Relaxed structures: LaHgGa

In LaHgGa, every Hg atom was replaced by Li, Cu or In. Each began in the structure of LaHgGa, and the atoms and the lattice relaxed within its symmetry.

LaHgGa (P63/mmc), unstable to distortion according to a learned potential, relaxed in PBEsol (VASP):
{"group": "P6_3/mmc", "cell": {"a": 4.674, "c": 7.744}, "sites": [["Ga", "2d", "1/3", "2/3", 0.75], ["Hg", "2c", "1/3", "2/3", 0.25], ["La", "2a", 0, 0, 0]]}

LaHgGa (P63/mmc), unstable to distortion according to a learned potential, relaxed in LDA (our DFT code):
{"group": "P6_3/mmc", "cell": {"a": 4.625, "c": 7.665}, "sites": [["Ga", "2d", "1/3", "2/3", 0.75], ["Hg", "2c", "1/3", "2/3", 0.25], ["La", "2a", 0, 0, 0]]}

LaLiGa (P63/mmc), unstable to distortion according to a learned potential, relaxed in LDA (our DFT code):
{"group": "P6_3/mmc", "cell": {"a": 4.754, "c": 6.589}, "sites": [["Ga", "2d", "1/3", "2/3", 0.75], ["La", "2a", 0, 0, 0], ["Li", "2c", "1/3", "2/3", 0.25]]}

LaLiGa (P63/mmc), unstable to distortion according to a learned potential, relaxed in r2SCAN (our DFT code):
{"group": "P6_3/mmc", "cell": {"a": 4.841, "c": 6.973}, "sites": [["Ga", "2d", "1/3", "2/3", 0.75], ["La", "2a", 0, 0, 0], ["Li", "2c", "1/3", "2/3", 0.25]]}

LaCuGa (P63/mmc), unstable to distortion according to a learned potential, relaxed in LDA (our DFT code):
{"group": "P6_3/mmc", "cell": {"a": 4.347, "c": 7.529}, "sites": [["Cu", "2c", "1/3", "2/3", 0.25], ["Ga", "2d", "1/3", "2/3", 0.75], ["La", "2a", 0, 0, 0]]}

LaCuGa (P63/mmc), unstable to distortion according to a learned potential, relaxed in r2SCAN (our DFT code) (doubtful: it relaxed to a cell whose proportions differ from the given one's by over 8%):
{"group": "P6_3/mmc", "cell": {"a": 4.306, "c": 8.442}, "sites": [["Cu", "2c", "1/3", "2/3", 0.25], ["Ga", "2d", "1/3", "2/3", 0.75], ["La", "2a", 0, 0, 0]]}

LaInGa (P63/mmc), unstable to distortion according to a learned potential, relaxed in LDA (our DFT code):
{"group": "P6_3/mmc", "cell": {"a": 4.652, "c": 7.717}, "sites": [["Ga", "2d", "1/3", "2/3", 0.75], ["In", "2c", "1/3", "2/3", 0.25], ["La", "2a", 0, 0, 0]]}

LaInGa (P63/mmc), held on the lattice of LaHgGa, relaxed in PBEsol (VASP):
{"group": "P6_3/mmc", "cell": {"a": 4.674, "c": 7.744}, "sites": [["Ga", "2d", "1/3", "2/3", 0.75], ["In", "2c", "1/3", "2/3", 0.25], ["La", "2a", 0, 0, 0]]}

LaInGa (P63/mmc), held on the lattice of LaHgGa, relaxed in LDA (our DFT code):
{"group": "P6_3/mmc", "cell": {"a": 4.625, "c": 7.665}, "sites": [["Ga", "2d", "1/3", "2/3", 0.75], ["In", "2c", "1/3", "2/3", 0.25], ["La", "2a", 0, 0, 0]]}

LaInGa (P63/mmc), held on the lattice of LaHgGa, relaxed in r2SCAN (our DFT code):
{"group": "P6_3/mmc", "cell": {"a": 4.671, "c": 8.109}, "sites": [["Ga", "2d", "1/3", "2/3", 0.75], ["In", "2c", "1/3", "2/3", 0.25], ["La", "2a", 0, 0, 0]]}
